Relaxed structures: Cr4OS3Cl4

In Cr4OS3Cl4, every S atom was replaced by Se or Te. Each began in the structure of Cr4OS3Cl4, and the atoms and the lattice relaxed within its symmetry.

Cr4OSe3Cl4 (Pmm2), held on the lattice of Cr4OS3Cl4, spin-polarized, relaxed in rev-vdW-DF2 (VASP):
{"group": "Pmm2", "cell": {"a": 3.344, "b": 4.613, "c": 14.768}, "sites": [["Cl", "1a", 0, 0, 0.3064], ["Cl", "1a", 0, 0, 0.8422], ["Cl", "1d", 0.5, 0.5, 0.1682], ["Cl", "1d", 0.5, 0.5, 0.6933], ["Cr", "1b", 0, 0.5, 0.0573], ["Cr", "1b", 0, 0.5, 0.5827], ["Cr", "1c", 0.5, 0, 0.4168], ["Cr", "1c", 0.5, 0, 0.9631], ["O", "1a", 0, 0, 0.0384], ["Se", "1a", 0, 0, 0.5425], ["Se", "1d", 0.5, 0.5, 0.4571], ["Se", "1d", 0.5, 0.5, 0.9321]]}
